Relaxed structures: MgPb3SnS5

One point defect at a time was put into MgPb3SnS5: Mg interstitial; Pb interstitial. The perfect cell has 30 atoms. Its lattice was held, and the atoms relaxed.

MgPb3SnS5 (Cm), relaxed in HSE06:
{"group": "Cm", "cell": {"a": 13.72, "b": 4.08, "c": 10.202, "beta": 120.17}, "sites": [["Mg", "2a", 0.2011, 0, 0.7971], ["Pb", "2a", 0.1097, 0.5, 0.4119], ["Pb", "2a", 0.2982, 0.5, 0.1853], ["Pb", "2a", 0.4953, 0.5, 0.9885], ["S", "2a", 0.0086, 0, 0.5342], ["S", "2a", 0.1112, 0.5, 0.8917], ["S", "2a", 0.2025, 0, 0.3072], ["S", "2a", 0.2805, 0.5, 0.7106], ["S", "2a", 0.3825, 0, 0.0676], ["Sn", "2a", 0.4104, 0, 0.6059]]}

A neutral Mg interstitial in MgPb3SnS5 (Cm), 30-atom cell, relaxed in HSE06:
31
Lattice="6.8598 -6.12 -0.054 6.8598 6.12 -0.054 -5.0583 0 8.8597" pbc="T T T"
Pb 6.995 -2.04 0.113
Pb 6.922 2.163 0.073
Pb 6.922 5.997 0.073
S 4.638 4.08 0.75
S 4.742 -4.197 1.005
S 4.742 0.117 1.005
Mg 3.469 -2.04 1.146
Mg 9.973 -0.138 1.696
Mg 3.113 2.178 1.75
S 8.451 -2.04 2.476
Sn 0.892 -2.04 2.605
S 8.054 1.316 2.729
S 1.194 0.724 2.783
Sn 6.032 -3.981 3.464
Sn 6.032 -0.099 3.464
S 3.275 -2.04 3.608
S 4.461 -6.07 4.145
S 4.461 1.99 4.145
Mg 5.732 4.08 4.358
Pb 2.347 4.08 5.191
Pb 2.355 -4.152 5.253
Pb 2.355 0.072 5.253
S 7.497 -0.12 6.24
S 0.504 -2.04 6.304
S 0.637 2.16 6.293
Pb 5.455 -2.04 7.085
Pb 5.59 1.893 7.108
Pb -1.27 0.147 7.162
S 3.925 4.08 7.802
S 3.673 -4.103 8.19
S 3.673 0.023 8.19

A neutral Mg interstitial in MgPb3SnS5 (Cm), 30-atom cell, relaxed in PBEsol:
31
Lattice="6.7399 -6.0791 -0.0376 6.7399 6.0791 -0.0376 -4.9498 0 8.7376" pbc="T T T"
Pb 6.788 -2.026 0.1
Pb 6.768 2.136 0.099
Pb 6.768 5.97 0.099
S 4.549 4.053 0.777
S 4.693 -4.168 0.992
S 4.693 0.115 0.992
Mg 3.415 -2.026 1.127
Mg 9.809 -0.122 1.703
Mg 3.069 2.148 1.74
S 8.224 -2.026 2.483
Sn 0.917 -2.026 2.585
S 1.207 0.707 2.735
S 7.947 1.319 2.698
Sn 5.988 -3.876 3.471
Sn 5.988 -0.177 3.471
S 3.322 -2.026 3.607
S 4.377 -6.012 4.108
S 4.377 1.959 4.108
Mg 5.62 4.053 4.314
Pb 2.37 4.053 5.14
Pb 2.357 -4.126 5.228
Pb 2.357 0.073 5.228
S 0.527 -2.026 6.221
S 7.354 -0.121 6.154
S 0.614 2.147 6.191
Pb 5.333 -2.026 6.972
Pb -1.248 0.148 7.04
Pb 5.492 1.879 7.002
S 3.83 4.053 7.71
S 3.612 -4.081 8.082
S 3.612 0.028 8.082

A neutral Mg interstitial in MgPb3SnS5 (Cm), 30-atom cell, relaxed in r2SCAN:
31
Lattice="6.8669 -6.1255 -0.057 6.8669 6.1255 -0.057 -5.0675 0 8.8692" pbc="T T T"
Pb 6.988 -2.042 0.114
Pb 6.917 2.168 0.072
Pb 6.917 6 0.072
S 4.631 4.084 0.731
S 4.742 -4.199 1.004
S 4.742 0.115 1.004
Mg 3.465 -2.042 1.152
Mg 9.984 -0.136 1.693
Mg 3.117 2.178 1.75
S 8.467 -2.042 2.474
Sn 0.89 -2.042 2.605
S 8.067 1.317 2.729
S 1.2 0.725 2.786
Sn 6.045 -3.987 3.47
Sn 6.045 -0.097 3.47
S 3.278 -2.042 3.615
S 4.471 -6.083 4.137
S 4.471 1.999 4.137
Mg 5.748 4.084 4.362
Pb 2.351 4.084 5.198
Pb 2.372 -4.158 5.27
Pb 2.372 0.075 5.27
S 7.497 -0.12 6.237
S 0.511 -2.042 6.309
S 0.631 2.161 6.294
Pb 5.437 -2.042 7.062
Pb 5.589 1.891 7.109
Pb -1.278 0.15 7.166
S 3.924 4.084 7.81
S 3.668 -4.108 8.197
S 3.668 0.025 8.197

A neutral Mg interstitial in MgPb3SnS5 (Cm), 30-atom cell, relaxed in r2SCAN+rVV10:
31
Lattice="6.8125 -6.0943 -0.0551 6.8125 6.0943 -0.0551 -5.0253 0 8.815" pbc="T T T"
Pb 6.899 -2.031 0.112
Pb 6.85 2.156 0.081
Pb 6.85 5.969 0.081
S 4.584 4.063 0.719
S 4.711 -4.178 0.995
S 4.711 0.115 0.995
Mg 3.431 -2.031 1.14
Mg 9.909 -0.129 1.687
Mg 3.096 2.161 1.742
S 8.378 -2.031 2.467
Sn 0.893 -2.031 2.593
S 8.013 1.311 2.717
S 1.2 0.72 2.772
Sn 6.019 -3.935 3.468
Sn 6.019 -0.128 3.468
S 3.279 -2.031 3.604
S 4.438 -6.045 4.11
S 4.438 1.983 4.11
Mg 5.701 4.063 4.336
Pb 2.358 4.063 5.169
Pb 2.37 -4.138 5.255
Pb 2.37 0.075 5.255
S 7.433 -0.122 6.193
S 0.62 2.153 6.248
S 0.515 -2.031 6.273
Pb 5.37 -2.031 6.993
Pb -1.272 0.154 7.112
Pb 5.541 1.878 7.057
S 3.881 4.063 7.756
S 3.632 -4.089 8.148
S 3.632 0.026 8.148

A neutral Pb interstitial in MgPb3SnS5 (Cm), 30-atom cell, relaxed in HSE06:
31
Lattice="6.8598 -6.12 -0.054 6.8598 6.12 -0.054 -5.0583 0 8.8597" pbc="T T T"
Pb 7.157 -2.04 0.177
S 4.871 -4.242 0.775
S 4.871 0.162 0.775
S 5.087 4.08 0.819
Mg 10.25 -0.1 1.564
Mg 3.391 2.14 1.618
Pb 3.371 -2.04 1.705
Mg 7.029 4.08 2.311
S 8.899 -2.04 2.434
S 1.339 0.127 2.539
S 8.199 1.913 2.485
Sn 6.337 -4.078 3.368
Sn 6.337 -0.002 3.368
S 4.444 -5.749 3.925
S 4.444 1.669 3.925
S 4.403 -2.04 4.392
Sn 5.548 4.08 4.562
Pb 2.525 -4.008 5.155
Pb 2.525 -0.072 5.155
Pb 2.467 4.08 5.22
S 7.439 0.039 5.928
S 0.58 2.001 5.981
S 0.8 -2.04 6.453
Pb 5.66 -2.04 6.97
Pb -1.298 -0.041 7.116
Pb 5.562 2.081 7.062
S 3.858 -4.017 8.121
S 3.858 -0.063 8.121
S 3.657 4.08 8.106
Pb 1.863 -5.982 8.64
Pb 1.863 1.902 8.64

A neutral Pb interstitial in MgPb3SnS5 (Cm), 30-atom cell, relaxed in PBEsol:
31
Lattice="6.7399 -6.0791 -0.0376 6.7399 6.0791 -0.0376 -4.9498 0 8.7376" pbc="T T T"
Pb 6.948 -2.026 0.157
S 4.809 -4.182 0.798
S 4.809 0.13 0.798
S 4.896 4.053 0.897
Mg 9.967 -0.043 1.605
Mg 3.227 2.069 1.642
Pb 3.355 -2.026 1.749
Mg 7.026 4.053 2.105
S 8.592 -2.026 2.456
S 1.381 0.175 2.505
S 8.121 1.851 2.468
Sn 6.266 -4.024 3.332
Sn 6.266 -0.029 3.332
S 4.36 -5.754 3.921
S 4.36 1.701 3.921
S 4.425 -2.026 4.349
Sn 5.57 4.053 4.409
Pb 2.517 -3.985 5.132
Pb 2.517 -0.067 5.132
Pb 2.52 4.053 5.191
S 7.352 0.047 5.887
S 0.612 1.979 5.925
S 0.806 -2.026 6.349
Pb 5.608 -2.026 6.941
Pb 5.451 2.087 6.944
Pb -1.289 -0.06 6.982
S 3.793 -4.009 7.995
S 3.793 -0.044 7.995
S 3.582 4.053 8.051
Pb 1.805 -5.919 8.518
Pb 1.805 1.867 8.518

A neutral Pb interstitial in MgPb3SnS5 (Cm), 30-atom cell, relaxed in r2SCAN:
31
Lattice="6.8669 -6.1255 -0.057 6.8669 6.1255 -0.057 -5.0675 0 8.8692" pbc="T T T"
Pb 7.146 -2.042 0.183
S 4.873 -4.248 0.769
S 4.873 0.164 0.769
S 5.094 4.084 0.827
Mg 10.251 -0.091 1.563
Mg 3.385 2.133 1.62
Pb 3.378 -2.042 1.712
Mg 7.042 4.084 2.312
S 8.912 -2.042 2.432
S 1.343 0.13 2.542
S 8.21 1.912 2.485
Sn 6.344 -4.079 3.364
Sn 6.344 -0.005 3.364
S 4.453 -5.756 3.92
S 4.453 1.672 3.92
S 4.414 -2.042 4.398
Sn 5.559 4.084 4.564
Pb 2.531 -4.016 5.172
Pb 2.531 -0.068 5.172
Pb 2.47 4.084 5.221
S 7.442 0.041 5.921
S 0.575 2.001 5.978
S 0.809 -2.042 6.46
Pb 5.663 -2.042 6.977
Pb -1.314 -0.04 7.112
Pb 5.553 2.082 7.055
S 3.858 -4.018 8.129
S 3.858 -0.065 8.129
S 3.657 4.084 8.118
Pb 1.854 -5.988 8.638
Pb 1.854 1.905 8.638

A neutral Pb interstitial in MgPb3SnS5 (Cm), 30-atom cell, relaxed in r2SCAN+rVV10:
31
Lattice="6.8125 -6.0943 -0.0551 6.8125 6.0943 -0.0551 -5.0253 0 8.815" pbc="T T T"
Pb 7.059 -2.031 0.199
S 4.83 -4.22 0.757
S 4.83 0.158 0.757
S 5.039 4.063 0.843
Mg 10.137 -0.062 1.568
Mg 3.325 2.093 1.623
Pb 3.367 -2.031 1.716
Mg 7.029 4.063 2.262
S 8.833 -2.031 2.434
S 1.353 0.156 2.518
S 8.165 1.875 2.463
Sn 6.31 -4.034 3.338
Sn 6.31 -0.029 3.338
S 4.429 -5.725 3.9
S 4.429 1.662 3.9
S 4.395 -2.031 4.381
Sn 5.545 4.063 4.511
Pb 2.519 -3.997 5.161
Pb 2.519 -0.066 5.161
Pb 2.478 4.063 5.206
S 7.384 0.042 5.881
S 0.571 1.99 5.936
S 0.807 -2.031 6.434
Pb 5.625 -2.031 6.956
Pb -1.32 -0.044 7.049
Pb 5.493 2.075 6.993
S 3.815 -3.997 8.072
S 3.815 -0.066 8.072
S 3.624 4.063 8.081
Pb 1.821 -5.956 8.582
Pb 1.821 1.893 8.582
